Relaxed structures: CaGe2

Films of CaGe2 with (10-10) faces were cut to different thicknesses. Each has the bulk's composition, and bare surfaces. The in-plane lattice was held at the bulk's, and all atoms relaxed.

The (10-10) surface of CaGe2 (P63mc), 3.5 Å film, relaxed in PBEsol (GPAW):
6
Lattice="10.0425 0 0 0 3.9932 0 0 0 15.3055" pbc="T T F"
Ge 4.272 0 5.814
Ge 4.889 1.997 7.126
Ca 1.916 0 7.555
Ca 6.937 0 7.751
Ge 9.91 1.997 8.18
Ge 9.293 0 9.491

The (10-10) surface of CaGe2 (P63mc), 6.9 Å film, relaxed in PBEsol (GPAW):
12
Lattice="10.0425 0 0 0 3.9932 0 0 0 18.7638" pbc="T T F"
Ge 4.459 0 5.226
Ge 4.683 1.997 6.655
Ca 2.281 0 7.778
Ca 6.746 0 7.822
Ge 9.705 1.997 8.144
Ge 4.321 1.997 9.116
Ge 9.342 0 9.648
Ge 4.684 0 10.619
Ca 1.725 1.997 10.942
Ca 7.302 1.997 10.986
Ge 9.704 0 12.109
Ge 9.481 1.997 13.538

The (10-10) surface of CaGe2 (P63mc), 10.4 Å film, relaxed in PBEsol (GPAW):
18
Lattice="10.0425 0 0 0 3.9932 0 0 0 22.222" pbc="T T F"
Ge 4.579 0 6.168
Ca 7.533 0 6.521
Ge 9.703 1.997 7.514
Ge 4.725 1.997 7.593
Ca 2.018 0 8.392
Ge 8.976 0 8.954
Ge 3.815 1.997 9.918
Ca 7.015 1.997 9.927
Ge 4.95 0 11.009
Ge 9.971 0 11.213
Ca 1.994 1.997 12.295
Ge 8.837 1.997 12.304
Ge 3.955 0 13.268
Ca 7.039 0 13.83
Ge 9.746 1.997 14.629
Ge 4.682 1.997 14.708
Ca 2.512 0 15.701
Ge 9.6 0 16.054

The (10-10) surface of CaGe2 (P63mc), 13.8 Å film, relaxed in PBEsol (GPAW):
24
Lattice="10.0425 0 0 0 3.9932 0 0 0 25.6803" pbc="T T F"
Ge 4.566 0 6.184
Ca 7.541 0 6.513
Ge 9.72 1.997 7.485
Ge 4.752 1.997 7.609
Ca 2.004 0 8.384
Ge 8.971 0 8.935
Ge 3.835 1.997 9.926
Ca 7.012 1.997 9.896
Ge 0.039 0 11.148
Ge 4.904 0 11.093
Ge 8.969 1.997 12.24
Ca 2.077 1.997 12.287
Ge 3.948 0 13.44
Ca 7.098 0 13.393
Ge 5.06 1.997 14.532
Ge 9.925 1.997 14.588
Ca 1.991 0 15.784
Ge 8.856 0 15.754
Ge 3.95 1.997 16.745
Ca 7.025 1.997 17.296
Ge 9.774 0 18.071
Ge 4.699 0 18.195
Ca 2.52 1.997 19.167
Ge 9.588 1.997 19.496
